Relaxed structures: ZrPd7As2

Films of ZrPd7As2 with (100) faces were cut to different thicknesses. Each has the bulk's composition, and bare surfaces. Indices refer to the conventional cell of the ordered crystal (I4/mmm). The in-plane lattice was held at the bulk's, and all atoms relaxed.

ZrPd7As2 (I4/mmm), relaxed in PBEsol:
{"group": "I4/mmm", "cell": {"a": 4.041, "c": 19.746}, "sites": [["As", "4e", 0, 0, 0.3252], ["Pd", "2b", 0, 0, 0.5], ["Pd", "4d", 0, 0.5, 0.25], ["Pd", "8g", 0, 0.5, 0.099], ["Zr", "2a", 0, 0, 0]]}

ZrPd7As2 (I4/mmm), relaxed in r2SCAN+D3(BJ)-ATM:
{"group": "I4/mmm", "cell": {"a": 4.06, "c": 19.827}, "sites": [["As", "4e", 0, 0, 0.3252], ["Pd", "2b", 0, 0, 0.5], ["Pd", "4d", 0, 0.5, 0.25], ["Pd", "8g", 0, 0.5, 0.0989], ["Zr", "2a", 0, 0, 0]]}

The (100) surface of ZrPd7As2 (I4/mmm), 4.0 Å film, relaxed in r2SCAN:
20
Lattice="19.8763 0 0 0 4.0745 0 0 0 15.0208" pbc="T T F"
Pd 0 2.037 6.241
Pd 2.06 0 6.342
Pd 17.817 0 6.342
As 3.512 2.037 6.353
As 16.364 2.037 6.353
Pd 4.871 0 6.648
Pd 15.005 0 6.648
Pd 8.077 0 6.769
Pd 11.8 0 6.769
Zr 9.938 2.037 7.037
Zr 0 0 7.984
Pd 1.861 2.037 8.252
Pd 18.015 2.037 8.252
Pd 5.067 2.037 8.373
Pd 14.809 2.037 8.373
As 6.426 0 8.667
As 13.45 0 8.667
Pd 7.878 2.037 8.679
Pd 11.998 2.037 8.679
Pd 9.938 0 8.78

The (100) surface of ZrPd7As2 (I4/mmm), 4.0 Å film, relaxed in PBEsol:
20
Lattice="19.7449 0 0 0 4.0412 0 0 0 15.0208" pbc="T T F"
Pd 0 2.021 6.329
Pd 2.041 0 6.395
Pd 17.704 0 6.395
As 3.482 2.021 6.361
As 16.263 2.021 6.361
Pd 4.845 0 6.644
Pd 14.9 0 6.644
Pd 7.984 0 6.738
Pd 11.761 0 6.738
Zr 9.872 2.021 6.96
Zr 0 0 8.06
Pd 1.888 2.021 8.283
Pd 17.856 2.021 8.283
Pd 5.027 2.021 8.376
Pd 14.718 2.021 8.376
Pd 7.831 2.021 8.626
Pd 11.914 2.021 8.626
As 6.391 0 8.66
Pd 9.872 0 8.691
As 13.354 0 8.66

The (100) surface of ZrPd7As2 (I4/mmm), 4.0 Å film, relaxed in r2SCAN+D3(BJ)-ATM:
20
Lattice="19.8315 0 0 0 4.0598 0 0 0 15.0208" pbc="T T F"
Pd 0 2.03 6.262
As 3.505 2.03 6.349
As 16.326 2.03 6.349
Pd 2.054 0 6.351
Pd 17.778 0 6.351
Pd 4.871 0 6.641
Pd 14.961 0 6.641
Pd 8.043 0 6.757
Pd 11.789 0 6.757
Zr 9.916 2.03 7.013
Zr 0 0 8.007
Pd 1.873 2.03 8.264
Pd 17.958 2.03 8.264
Pd 5.045 2.03 8.379
Pd 14.787 2.03 8.379
As 6.41 0 8.672
As 13.421 0 8.672
Pd 7.862 2.03 8.67
Pd 11.97 2.03 8.67
Pd 9.916 0 8.759

The (100) surface of ZrPd7As2 (I4/mmm), 6.1 Å film, relaxed in r2SCAN:
30
Lattice="19.8763 0 0 0 4.0745 0 0 0 17.0416" pbc="T T F"
As 3.387 2.037 6.448
As 16.489 2.037 6.448
Pd 8.064 0 6.544
Pd 11.812 0 6.544
Pd 2.002 0 6.558
Pd 4.801 0 6.633
Pd 15.075 0 6.633
Pd 17.875 0 6.558
Pd 0 2.037 6.634
Zr 9.938 2.037 6.618
Zr 0 0 8.521
As 6.433 0 8.521
Pd 9.938 0 8.521
As 13.443 0 8.521
Pd 2.045 2.037 8.521
Pd 4.987 2.037 8.521
Pd 7.973 2.037 8.521
Pd 11.903 2.037 8.521
Pd 14.889 2.037 8.521
Pd 17.831 2.037 8.521
Pd 4.801 0 10.409
Pd 15.075 0 10.409
Pd 0 2.037 10.408
Zr 9.938 2.037 10.424
Pd 2.002 0 10.483
Pd 8.064 0 10.498
Pd 11.812 0 10.498
Pd 17.875 0 10.483
As 3.387 2.037 10.594
As 16.489 2.037 10.594

The (100) surface of ZrPd7As2 (I4/mmm), 6.1 Å film, relaxed in PBEsol:
30
Lattice="19.7449 0 0 0 4.0412 0 0 0 17.0416" pbc="T T F"
As 3.366 2.021 6.451
As 16.379 2.021 6.451
Pd 1.993 0 6.574
Pd 4.776 0 6.641
Pd 7.989 0 6.565
Pd 11.756 0 6.565
Pd 14.969 0 6.641
Pd 17.752 0 6.574
Pd 0 2.021 6.647
Zr 9.872 2.021 6.625
Zr 0 0 8.521
As 6.388 0 8.521
Pd 9.872 0 8.521
As 13.356 0 8.521
Pd 2.032 2.021 8.521
Pd 4.95 2.021 8.521
Pd 7.921 2.021 8.521
Pd 11.823 2.021 8.521
Pd 14.795 2.021 8.521
Pd 17.713 2.021 8.521
Pd 4.776 0 10.401
Pd 14.969 0 10.401
Pd 0 2.021 10.394
Zr 9.872 2.021 10.416
Pd 1.993 0 10.468
Pd 7.989 0 10.477
Pd 11.756 0 10.477
Pd 17.752 0 10.468
As 3.366 2.021 10.591
As 16.379 2.021 10.591

The (100) surface of ZrPd7As2 (I4/mmm), 6.1 Å film, relaxed in r2SCAN+D3(BJ)-ATM:
30
Lattice="19.8315 0 0 0 4.0598 0 0 0 17.0416" pbc="T T F"
As 3.384 2.03 6.448
As 16.447 2.03 6.448
Pd 8.037 0 6.544
Pd 11.794 0 6.544
Pd 1.999 0 6.561
Pd 4.802 0 6.629
Pd 15.029 0 6.629
Pd 17.832 0 6.561
Pd 0 2.03 6.637
Zr 9.916 2.03 6.614
Zr 0 0 8.521
As 6.421 0 8.521
Pd 9.916 0 8.521
As 13.41 0 8.521
Pd 2.044 2.03 8.521
Pd 4.977 2.03 8.521
Pd 7.954 2.03 8.521
Pd 11.877 2.03 8.521
Pd 14.855 2.03 8.521
Pd 17.788 2.03 8.521
Pd 4.802 0 10.412
Pd 15.029 0 10.412
Pd 0 2.03 10.405
Zr 9.916 2.03 10.428
Pd 1.999 0 10.481
Pd 8.037 0 10.498
Pd 11.794 0 10.498
Pd 17.832 0 10.481
As 3.384 2.03 10.593
As 16.447 2.03 10.593

The (100) surface of ZrPd7As2 (I4/mmm), 8.1 Å film, relaxed in r2SCAN:
40
Lattice="19.8763 0 0 0 4.0745 0 0 0 19.0623" pbc="T T F"
As 3.385 2.037 6.37
As 16.492 2.037 6.37
Pd 1.995 0 6.525
Pd 17.881 0 6.525
Pd 4.785 0 6.59
Pd 8.121 0 6.591
Pd 11.756 0 6.591
Pd 15.092 0 6.59
Pd 0 2.037 6.569
Zr 9.938 2.037 6.783
Zr 0 0 8.377
As 6.427 0 8.488
As 13.449 0 8.488
Pd 2.05 2.037 8.497
Pd 4.961 2.037 8.47
Pd 14.915 2.037 8.47
Pd 17.826 2.037 8.497
Pd 7.943 2.037 8.574
Pd 11.933 2.037 8.574
Pd 9.938 0 8.662
Pd 0 2.037 10.4
Pd 1.995 0 10.488
Pd 17.881 0 10.488
Pd 4.977 0 10.592
Pd 7.888 0 10.566
Pd 11.988 0 10.566
Pd 14.899 0 10.592
As 3.511 2.037 10.574
As 16.366 2.037 10.574
Zr 9.938 2.037 10.686
Zr 0 0 12.28
Pd 9.938 0 12.494
Pd 1.818 2.037 12.471
Pd 5.154 2.037 12.473
Pd 7.943 2.037 12.537
Pd 11.933 2.037 12.537
Pd 14.723 2.037 12.473
Pd 18.059 2.037 12.471
As 6.554 0 12.693
As 13.323 0 12.693

The (100) surface of ZrPd7As2 (I4/mmm), 8.1 Å film, relaxed in PBEsol:
40
Lattice="19.7449 0 0 0 4.0412 0 0 0 19.0623" pbc="T T F"
As 3.353 2.021 6.401
As 16.392 2.021 6.401
Pd 1.977 0 6.572
Pd 4.747 0 6.619
Pd 8.035 0 6.596
Pd 11.71 0 6.596
Pd 14.998 0 6.619
Pd 17.768 0 6.572
Pd 0 2.021 6.617
Zr 9.872 2.021 6.758
Zr 0 0 8.422
As 6.385 0 8.486
As 13.36 0 8.486
Pd 2.03 2.021 8.529
Pd 4.923 2.021 8.49
Pd 14.821 2.021 8.49
Pd 17.715 2.021 8.529
Pd 9.872 0 8.62
Pd 7.891 2.021 8.556
Pd 11.854 2.021 8.556
Pd 0 2.021 10.442
Pd 1.981 0 10.506
Pd 7.843 0 10.533
Pd 11.902 0 10.533
Pd 17.764 0 10.506
Pd 4.949 0 10.572
Pd 14.796 0 10.572
As 3.487 2.021 10.577
Zr 9.872 2.021 10.641
As 16.257 2.021 10.577
Zr 0 0 12.304
Pd 9.872 0 12.445
Pd 5.126 2.021 12.443
Pd 14.619 2.021 12.443
Pd 1.838 2.021 12.467
Pd 7.895 2.021 12.49
Pd 11.85 2.021 12.49
Pd 17.907 2.021 12.467
As 6.52 0 12.662
As 13.225 0 12.662

The (100) surface of ZrPd7As2 (I4/mmm), 8.1 Å film, relaxed in r2SCAN+D3(BJ)-ATM:
40
Lattice="19.8315 0 0 0 4.0598 0 0 0 19.0623" pbc="T T F"
As 3.385 2.03 6.375
As 16.447 2.03 6.375
Pd 1.996 0 6.53
Pd 17.836 0 6.53
Pd 4.788 0 6.593
Pd 8.089 0 6.597
Pd 11.743 0 6.597
Pd 15.043 0 6.593
Pd 0 2.03 6.57
Zr 9.916 2.03 6.781
Zr 0 0 8.378
As 6.416 0 8.497
As 13.416 0 8.497
Pd 2.044 2.03 8.497
Pd 4.951 2.03 8.476
Pd 14.881 2.03 8.476
Pd 17.788 2.03 8.497
Pd 7.925 2.03 8.58
Pd 11.906 2.03 8.58
Pd 9.916 0 8.661
Pd 0 2.03 10.401
Pd 1.99 0 10.482
Pd 17.841 0 10.482
Pd 4.965 0 10.587
Pd 7.872 0 10.566
Pd 11.959 0 10.566
Pd 14.866 0 10.587
As 3.5 2.03 10.565
As 16.331 2.03 10.565
Zr 9.916 2.03 10.684
Zr 0 0 12.281
Pd 9.916 0 12.492
Pd 1.827 2.03 12.466
Pd 5.127 2.03 12.469
Pd 7.92 2.03 12.532
Pd 11.912 2.03 12.532
Pd 14.704 2.03 12.469
Pd 18.005 2.03 12.466
As 6.531 0 12.687
As 13.3 0 12.687
